Monoclinic W3MoS4O4 from first principles

W3MoS4O4 was built from W3MoS8 (Imm2; itself made from WS2 by substitution) by replacing 50% of the S by O in an ordered pattern.

We optimised the atoms and lattice with plane-wave PBE+D3(BJ), keeping the symmetry. We then ran the hybrid HSE03 on the result.

Computing times, on virtual CPUs of a shared Intel Xeon (Granite Rapids) server
Method | k-points | One run
PBE+D3(BJ) | 7×7×7 | 3.9 min on 2 CPUs
r2SCAN | 7×7×7 | 3.7 min on 2 CPUs
HSE03 | 4×4×4 | 2.6 min on 6 CPUs
One run is the wall time to compute the 12-atom cell from scratch, at fixed geometry with those k-points, plus any analysis of its bands, orbitals and charges, which differs between methods.

The HSE03 k-mesh misses a band edge, which was reached by a step of 0.19 eV along the PBE+D3(BJ) bands. Spin-orbit coupling is left out of the properties listed below, though the crystal holds W. The formation energy's elemental references include the S8 molecule. In PBE+D3(BJ), the conduction edge lies off the points of symmetry and was only roughly located, which at times puts the electron mass 10% or more off.

Property | PBE+D3(BJ) | HSE03
Band gap (eV) | 0.76 | 1.16
Formation energy (eV/atom) | −1.385 | n/a
Volume per atom (Å³) | 14.70 | n/a
Harmonic-mean electron mass (m_e) | 0.653 | n/a

In PBE+D3(BJ) the gap is indirect; the valence edge is mainly W d and O p; the conduction edge is mainly Mo d and W d.

At 0 K, the machine-learned potential PET-MAD-S 1.6+D3(BJ) finds almost no stiffness against one strain. Its PBE+D3(BJ) energy of mixing from W3MoS8 and W3MoO8 in the Imm2 structure is +55 meV/atom.

The crystal is monoclinic (Cm). Its primitive cell in extended XYZ format, in Å:
12
Lattice="0 -2.9855 0 -5.0809 0 0.4489 -1.5605 1.4927 -11.4892" pbc="T T T"
O -5.446 -1.493 -6.528
O -4.412 -1.493 -0.698
O -2.704 0 -4.477
O -3.263 -1.493 -10.149
S -5.242 -1.493 -3.697
S -5.691 0 -9.383
S -3.002 0 -7.296
S -1.888 0 -1.483
Mo -2.487 0 -11.366
W -5.01 -1.493 -11.13
W -1.132 0 -5.754
W -3.673 -1.493 -5.545